Relaxed structures: AlIn3N3As

In AlIn3N3As, a fraction x of the Al atoms was replaced by Ga. Every composition used one cell of 16 atoms with 2 of these sites, and the atoms and the lattice relaxed.

AlGaIn6N6As2 (Cm), relaxed in rev-vdW-DF2 (VASP):
{"group": "Cm", "cell": {"a": 11.881, "b": 7.059, "c": 8.598, "beta": 130.69}, "sites": [["Al", "2a", 0.0269, 0.5, 0.0247], ["As", "2a", 0.2742, 0.5, 0.69], ["As", "2a", 0.279, 0, 0.6852], ["Ga", "2a", 0.024, 0, 0.0178], ["In", "2a", 0.0387, 0.5, 0.6507], ["In", "2a", 0.0435, 0, 0.6454], ["In", "4b", 0.2253, 0.2537, 0.4334], ["In", "4b", 0.3257, 0.2499, 0.1346], ["N", "2a", 0.1734, 0.5, 0.9972], ["N", "2a", 0.1747, 0, 0.9889], ["N", "4b", 0.0134, 0.2577, 0.125], ["N", "4b", 0.4183, 0.2502, 0.4571]]}

GaIn3N3As (Pm), relaxed in r2SCAN+rVV10 (VASP):
{"group": "Pm", "cell": {"a": 5.902, "b": 3.549, "c": 6.452, "beta": 92.53}, "sites": [["As", "1a", 0.1327, 0, 0.684], ["Ga", "1a", 0.9728, 0, 0.018], ["In", "1a", 0.5634, 0, 0.647], ["In", "1b", 0.4841, 0.5, 0.1352], ["In", "1b", 0.9833, 0.5, 0.4364], ["N", "1a", 0.6409, 0, 0.992], ["N", "1b", 0.1027, 0.5, 0.1289], ["N", "1b", 0.6201, 0.5, 0.4586]]}

GaIn3N3As (Pm), relaxed in rev-vdW-DF2 (VASP):
{"group": "Pm", "cell": {"a": 5.97, "b": 3.549, "c": 6.527, "beta": 92.46}, "sites": [["As", "1a", 0.1343, 0, 0.6857], ["Ga", "1a", 0.9709, 0, 0.0192], ["In", "1a", 0.5644, 0, 0.6473], ["In", "1b", 0.4837, 0.5, 0.1357], ["In", "1b", 0.9822, 0.5, 0.4347], ["N", "1a", 0.6408, 0, 0.9909], ["N", "1b", 0.1027, 0.5, 0.1289], ["N", "1b", 0.6212, 0.5, 0.4576]]}
